Relaxed structures: Sn3PtS6Se2

In Sn3PtS6Se2, every Sn atom was replaced by Ti or Zr. Each began in the structure of Sn3PtS6Se2, and the atoms and the lattice relaxed within its symmetry.

Sn3PtS6Se2 (P3m1), relaxed in r2SCAN+D3(BJ) (VASP):
{"group": "P3m1", "cell": {"a": 3.669, "c": 23.478}, "sites": [["Pt", "1a", 0, 0, 0.0565], ["S", "1a", 0, 0, 0.8811], ["S", "1b", "1/3", "2/3", 0.0059], ["S", "1b", "1/3", "2/3", 0.2411], ["S", "1b", "1/3", "2/3", 0.5047], ["S", "1b", "1/3", "2/3", 0.757], ["S", "1c", "2/3", "1/3", 0.629], ["Se", "1a", 0, 0, 0.3725], ["Se", "1c", "2/3", "1/3", 0.1122], ["Sn", "1a", 0, 0, 0.5671], ["Sn", "1c", "2/3", "1/3", 0.3037], ["Sn", "1c", "2/3", "1/3", 0.8193]]}

Sn3PtS6Se2 (P3m1), relaxed in rev-vdW-DF2 (VASP):
{"group": "P3m1", "cell": {"a": 3.699, "c": 23.169}, "sites": [["Pt", "1a", 0, 0, 0.0567], ["S", "1a", 0, 0, 0.8832], ["S", "1b", "1/3", "2/3", 0.0054], ["S", "1b", "1/3", "2/3", 0.2386], ["S", "1b", "1/3", "2/3", 0.5027], ["S", "1b", "1/3", "2/3", 0.7556], ["S", "1c", "2/3", "1/3", 0.6306], ["Se", "1a", 0, 0, 0.3739], ["Se", "1c", "2/3", "1/3", 0.1134], ["Sn", "1a", 0, 0, 0.567], ["Sn", "1c", "2/3", "1/3", 0.3032], ["Sn", "1c", "2/3", "1/3", 0.8197]]}

Ti3PtS6Se2 (P3m1), relaxed in rev-vdW-DF2 (VASP):
{"group": "P3m1", "cell": {"a": 3.472, "c": 23.119}, "sites": [["Pt", "1a", 0, 0, 0.0539], ["S", "1a", 0, 0, 0.8748], ["S", "1b", "1/3", "2/3", 0.2491], ["S", "1b", "1/3", "2/3", 0.5075], ["S", "1b", "1/3", "2/3", 0.7544], ["S", "1b", "1/3", "2/3", 0.9975], ["S", "1c", "2/3", "1/3", 0.6279], ["Se", "1a", 0, 0, 0.3772], ["Se", "1c", "2/3", "1/3", 0.1173], ["Ti", "1a", 0, 0, 0.568], ["Ti", "1c", "2/3", "1/3", 0.3076], ["Ti", "1c", "2/3", "1/3", 0.8147]]}

Zr3PtS6Se2 (P3m1), relaxed in rev-vdW-DF2 (VASP):
{"group": "P3m1", "cell": {"a": 3.665, "c": 23.338}, "sites": [["Pt", "1a", 0, 0, 0.0561], ["S", "1a", 0, 0, 0.8806], ["S", "1b", "1/3", "2/3", 0.0044], ["S", "1b", "1/3", "2/3", 0.2426], ["S", "1b", "1/3", "2/3", 0.5042], ["S", "1b", "1/3", "2/3", 0.7558], ["S", "1c", "2/3", "1/3", 0.6288], ["Se", "1a", 0, 0, 0.3751], ["Se", "1c", "2/3", "1/3", 0.1133], ["Zr", "1a", 0, 0, 0.5668], ["Zr", "1c", "2/3", "1/3", 0.304], ["Zr", "1c", "2/3", "1/3", 0.8183]]}

Ti3PtS6Se2 (P3m1), held on the lattice of Sn3PtS6Se2, relaxed in r2SCAN+D3(BJ) (VASP):
{"group": "P3m1", "cell": {"a": 3.669, "c": 23.477}, "sites": [["Pt", "1a", 0, 0, 0.055], ["S", "1a", 0, 0, 0.8711], ["S", "1b", "1/3", "2/3", 0.0042], ["S", "1b", "1/3", "2/3", 0.2529], ["S", "1b", "1/3", "2/3", 0.5119], ["S", "1b", "1/3", "2/3", 0.7603], ["S", "1c", "2/3", "1/3", 0.6227], ["Se", "1a", 0, 0, 0.3711], ["Se", "1c", "2/3", "1/3", 0.1111], ["Ti", "1a", 0, 0, 0.5675], ["Ti", "1c", "2/3", "1/3", 0.3063], ["Ti", "1c", "2/3", "1/3", 0.8158]]}

Ti3PtS6Se2 (P3m1), held on the lattice of Sn3PtS6Se2, relaxed in rev-vdW-DF2 (VASP):
{"group": "P3m1", "cell": {"a": 3.699, "c": 23.173}, "sites": [["Pt", "1a", 0, 0, 0.0546], ["S", "1a", 0, 0, 0.8716], ["S", "1b", "1/3", "2/3", 0.0031], ["S", "1b", "1/3", "2/3", 0.2526], ["S", "1b", "1/3", "2/3", 0.5113], ["S", "1b", "1/3", "2/3", 0.7597], ["S", "1c", "2/3", "1/3", 0.6232], ["Se", "1a", 0, 0, 0.3724], ["Se", "1c", "2/3", "1/3", 0.1117], ["Ti", "1a", 0, 0, 0.5676], ["Ti", "1c", "2/3", "1/3", 0.3062], ["Ti", "1c", "2/3", "1/3", 0.8157]]}
